Computed properties of GeTe3O (Cm)

This crystal was built from CTe3S (Cm; itself made from As2Te3 by substitution) by replacing S by O, then replacing C by Ge.

Method
We optimised the atoms and lattice with plane-wave rev-vdW-DF2 in VASP, keeping the symmetry.

Computing times, on virtual CPUs of a shared server
Method | k-points | One run
rev-vdW-DF2 (VASP) | 10×10×4 | 6.4 min on 16 CPUs
r2SCAN+rVV10 (VASP) | 10×10×4 | 13 min on 16 CPUs
One run is the wall time to compute the 10-atom cell from scratch, at fixed geometry with those k-points, plus any analysis of its bands, orbitals and charges, which differs between methods.

An atom moved by 1.4 Å as the cell relaxed, so its bonds may not be those that it was built with. The cell's proportions changed by 45% as it relaxed. A machine-learned potential finds that this structure, once disturbed, distorts and gains at least 66 meV per atom.

Structure
data_GeTe3O
_symmetry_space_group_name_H-M 'Cm'
_symmetry_Int_Tables_number 8
_cell_length_a 14.844
_cell_length_b 4.171
_cell_length_c 9.842
_cell_angle_alpha 90
_cell_angle_beta 117.32
_cell_angle_gamma 90
loop_
_atom_site_label
_atom_site_fract_x
_atom_site_fract_y
_atom_site_fract_z
Ge1 0.6782 0 0.4239
Ge2 0.2327 0 0.1653
O1 0.3356 0 0.6736
O2 0.7042 0 0.6288
Te1 0.9563 0 0.7811
Te2 0.0559 0 0.291
Te3 0.224 0 0.7204
Te4 0.84 0 0.3734
Te5 0.6069 0 0.9024
Te6 0.3661 0 0.0402

Properties
Method | Formation energy (eV/atom) | Volume per atom (Å³)
rev-vdW-DF2 | −0.233 | 27.07

It has no band gap in rev-vdW-DF2.